Nb2CrB6 (P6/mmm)

Nb2CrB6 was modelled from V2CrB6 (P6/mmm) by replacing V by Nb.

Structure relaxed by PBEsol in the program VASP. Also run on that structure: r2SCAN+SOC (VASP). Relaxed separately: the machine-learned potential MACE-MPA-0.

Computing times, on virtual CPUs of a shared Intel Xeon server
Method | k-points | One run
PBEsol (VASP) | 7×7×10 | not given
r2SCAN+SOC (VASP) | 7×7×10 | not given
MS-PBEl (VASP) | 7×7×10 | not given
rSCAN (Quantum ESPRESSO) | 7×7×10 | 4.8 min on 6 CPUs
MACE-MPA-0 | n/a | under 1 s on 1 CPU
PBEsol+DMFT (w2dynamics) | 18×12×12 | not given
One run is the wall time to compute the 9-atom cell from scratch, at fixed geometry with those k-points, plus any analysis of its bands, orbitals and charges, which differs between methods. DMFT's k-points and times are for primitive cells, which can have fewer atoms, and one run covers its bands and all the iterations of its loop.

The anisotropy is the energy with the spins across an axis, as a mean over such directions, less that with them along it. Here that axis is the crystal's main axis of symmetry. It is the spin-orbit part alone, with no dipolar or shape energy, for a perfectly ordered crystal at 0 K, from the magnetic force theorem on a finer k-mesh than the one listed (in the first method, 14×14×20). In tests on 17 metals, PBEsol gave the measured sign for 16, but came within a factor of two for only 10. Bulk Nb2CrB6 was computed with parallel spins. At its relaxed geometry under PBEsol, the lower of two antiparallel starts ends within 15 meV per magnetic atom, so the true order is left open.

Hexagonal, P6/mmm (No. 191), with a = 5.280 Å, c = 3.218 Å
B 6k (0, 0.3278, 1/2)
Nb 2c (1/3, 2/3, 0)
Cr 1a (0, 0, 0)

Property | PBEsol | r2SCAN+SOC | MACE-MPA-0
Formation energy (eV/atom) | −0.643 | n/a | −0.558
Spin moment per atom (μB) | 0.16 | 0.23 | n/a
Volume per atom (Å³) | 8.63 | n/a | 8.89
Magnetocrystalline anisotropy (positive for an easy axis), in meV/atom | 0.004 | n/a | n/a

It has no band gap in PBEsol, and the states at the Fermi level are mainly Cr d and Nb d. Dynamical mean-field theory (PBEsol+DMFT in w2dynamics; U = 4.5 eV and J = 0.7 eV on Cr d; U = 3 eV and J = 0.48 eV on Nb d) describes the paramagnet at 600 K. Such results depend on U and J. The paramagnet is a metal whose quasiparticles are damped, so its mass enhancement is rough. It has a mass enhancement of 2.3 and unscreened d moments of up to 1.2 μB.

At 0 K, PBEsol finds no imaginary vibration at the zone centre, though MACE-MPA-0 finds it unstable, with imaginary vibration in a supercell of 72 atoms (down to 45i cm⁻¹).